Monoclinic La8CoNi3O17 from first principles

The starting structure is that of La8Ni4O17 (C2), with the Ni on one of its sites replaced by Co.

Method
VASP relaxed the atoms and the lattice in PBE+U, with PBE PAW potentials (O, Co, Ni_pv, La), a 520 eV cutoff, Gaussian smearing of 0.05 eV, U = 3.32 eV on Co d, U = 6.2 eV on Ni d and 3×3×4 k-points along the computed cell's own vectors. r2SCAN was run once at that geometry, with no U, from the same starting spins. The spins are collinear and spin–orbit coupling is left out, so no moment has an orbital part. An atom's moment is the part within a sphere round it, so the atoms' moments needn't add up to the cell's. In a test, such moments on V to Ni lay typically 0.2 to 0.4 μB from measured ordered moments. In a test, a search of spin orders like the one below ended with antiparallel spins for three in four known antiferromagnets, and with parallel ones for seven in eight ferromagnets.

Computing times, on virtual CPUs of a shared Intel Xeon server
Method | k-points | Work | Runs | Total CPU time
PBE+U (VASP) | 3×3×4 | 1 cell of 29 atoms, relaxed | 11 | 21 h
r2SCAN (VASP) | 3×3×4 | 1 cell of 29 atoms, fixed geometry | 1 | 3.8 h
A total includes any relaxation, mostly from another method's geometry, and further runs for band edges, spin states, other properties or references, whose cells and meshes can differ.

The PBE+U formation energy is against the pure elements, each relaxed by the same method but with no U on Co or Ni. It includes the fitted corrections of Wang et al. (2021) that the Materials Project uses: −0.687 eV for each O, −1.638 eV for each Co and −2.541 eV for each Ni. In a test on known compounds, such values lay typically 0.05 eV per atom from measured enthalpies, and over 0.18 in one case of ten. It doesn't show whether the crystal is stable against other compounds.

Results
Property | Method and value
Net spin moment of the 29-atom cell | PBE+U gives 5.00 μB, r2SCAN gives 4.99 μB
Formation energy | PBE+U gives −3.008 eV/atom
Volume | PBE+U gives 13.29 Å³ per atom

In PBE+U the state given has parallel spins, and a gap at the computed k-points. Its spins started with sizes of 0.6 μB on Co and 1 μB on Ni. The crystal was first relaxed from a start with parallel spins, and two other patterns of signs were then tried at that geometry. The first state is the one given. The nearest other had antiparallel spins that don't cancel, with a net moment of 1.00 μB for this cell, and lay 47 meV per atom of Ni above it. An order that wasn't tried may lie lower. The same was done from high starting moments on Co and Ni, which ended 5 meV per atom higher, with up to 2.9 μB on Co or Ni. The relaxation kept the symmetry of the atoms and their starting spins. Any distortions of under 0.02 Å were then averaged out.

Structure
The crystal is monoclinic (C2). Its 29-atom cell in extended XYZ format, in Å:
29
Lattice="5.5878 -5.5033 0.0274 5.5878 5.5033 0.0274 -2.7952 0 6.2523" pbc="T T T"
O 4.156 4.089 6.158
O 2.522 2.388 2.078
O 5.527 -0.045 2.075
O 5.751 -2.656 4.11
O 4.134 1.301 6.263
O 4.204 -4.212 0.378
O 4.19 4.139 3.154
O 6.953 -1.401 0.105
O 4.176 -4.212 5.929
O 0.519 0.213 2.144
O 7.861 0.213 4.163
O 5.859 2.388 4.229
O 4.225 4.089 0.149
O 1.427 -1.401 6.202
O 4.246 1.301 0.044
O 2.853 -0.045 4.232
O 2.629 -2.656 2.197
Co 5.588 -0.05 0.027
Ni 5.588 5.478 0.027
Ni 8.384 2.674 0.116
Ni -0.003 2.674 6.191
La 5.558 2.732 1.814
La 2.822 2.732 4.493
La 5.722 -2.846 1.781
La 2.819 -0.04 1.75
La 0.064 -0.122 4.454
La 2.658 -2.846 4.526
La 5.561 -0.04 4.557
La 8.317 -0.122 1.853

Spin moments in μB, in the same order of atoms:
PBE+U: −0.06 0.02 −0.01 0.01 0.00 −0.05 0.00 0.00 −0.05 0.04 0.04 0.02 −0.06 0.00 0.00 −0.01 0.01 0.18 1.50 1.70 1.70 0.00 0.00 0.01 0.00 0.01 0.01 0.00 0.01
r2SCAN: 0.00 0.05 −0.01 0.05 0.02 0.02 0.00 0.02 0.02 0.08 0.08 0.05 0.00 0.02 0.02 −0.01 0.05 0.21 1.23 1.52 1.52 0.00 0.00 0.00 0.00 0.00 0.00 0.00 0.00